Relaxed structures: CuGaSe2

In CuGaSe2, one Ga atom in 10 was replaced by Na or Ta. All runs used one cell of 40 atoms, in which the atoms and the lattice relaxed.

Na substituting for Ga in CuGaSe2 (I-42d), 1 in 10, spin-polarized, relaxed in r2SCAN:
{"group": "I-4", "cell": {"a": 12.557, "c": 11.23}, "sites": [["Cu", "2b", 0, 0, 0.5], ["Cu", "2c", 0, 0.5, 0.25], ["Cu", "8g", 0.0961, 0.7013, 0.9962], ["Cu", "8g", 0.1002, 0.2028, 0.7431], ["Ga", "2d", 0, 0.5, 0.75], ["Ga", "8g", 0.1037, 0.6989, 0.4989], ["Ga", "8g", 0.1061, 0.1997, 0.2546], ["Na", "2a", 0, 0, 0], ["Se", "8g", 0.0486, 0.3491, 0.1277], ["Se", "8g", 0.0495, 0.3517, 0.6206], ["Se", "8g", 0.0497, 0.85, 0.3767], ["Se", "8g", 0.0527, 0.8359, 0.8581], ["Se", "8g", 0.242, 0.7549, 0.1207]]}

Na substituting for Ga in CuGaSe2 (I-42d), 1 in 10, spin-polarized, relaxed in PBEsol (doubtful):
{"group": "I-4", "cell": {"a": 12.467, "c": 11.201}, "sites": [["Cu", "2b", 0, 0, 0.5], ["Cu", "2c", 0, 0.5, 0.25], ["Cu", "8g", 0.0958, 0.7009, 0.9973], ["Cu", "8g", 0.1009, 0.2027, 0.7429], ["Ga", "2d", 0, 0.5, 0.75], ["Ga", "8g", 0.1035, 0.6991, 0.4992], ["Ga", "8g", 0.1062, 0.1996, 0.2545], ["Na", "2a", 0, 0, 0], ["Se", "8g", 0.0471, 0.35, 0.1278], ["Se", "8g", 0.0506, 0.852, 0.3765], ["Se", "8g", 0.0516, 0.8341, 0.8585], ["Se", "8g", 0.0517, 0.3508, 0.6204], ["Se", "8g", 0.2402, 0.7558, 0.1211]]}

Ta substituting for Ga in CuGaSe2 (I-42d), 1 in 10, spin-polarized, relaxed in r2SCAN:
{"group": "I-4", "cell": {"a": 12.549, "c": 11.17}, "sites": [["Cu", "2b", 0, 0, 0.5], ["Cu", "2c", 0, 0.5, 0.25], ["Cu", "8g", 0.098, 0.6986, 0.9989], ["Cu", "8g", 0.1004, 0.2001, 0.7479], ["Ga", "2d", 0, 0.5, 0.75], ["Ga", "8g", 0.1009, 0.6995, 0.4994], ["Ga", "8g", 0.1024, 0.2022, 0.2542], ["Se", "8g", 0.0487, 0.3505, 0.126], ["Se", "8g", 0.0503, 0.8509, 0.3759], ["Se", "8g", 0.0506, 0.3496, 0.6245], ["Se", "8g", 0.0514, 0.8456, 0.87], ["Se", "8g", 0.2459, 0.7529, 0.1222], ["Ta", "2a", 0, 0, 0]]}

Ta substituting for Ga in CuGaSe2 (I-42d), 1 in 10, spin-polarized, relaxed in PBEsol:
{"group": "I-4", "cell": {"a": 12.459, "c": 11.152}, "sites": [["Cu", "2b", 0, 0, 0.5], ["Cu", "2c", 0, 0.5, 0.25], ["Cu", "8g", 0.0978, 0.6992, 0.9989], ["Cu", "8g", 0.1007, 0.2001, 0.7482], ["Ga", "2d", 0, 0.5, 0.75], ["Ga", "8g", 0.1005, 0.6996, 0.4995], ["Ga", "8g", 0.1022, 0.2024, 0.2542], ["Se", "8g", 0.0469, 0.3517, 0.1258], ["Se", "8g", 0.0496, 0.8456, 0.8713], ["Se", "8g", 0.0514, 0.8529, 0.3759], ["Se", "8g", 0.0531, 0.3486, 0.6248], ["Se", "8g", 0.2443, 0.7539, 0.122], ["Ta", "2a", 0, 0, 0]]}
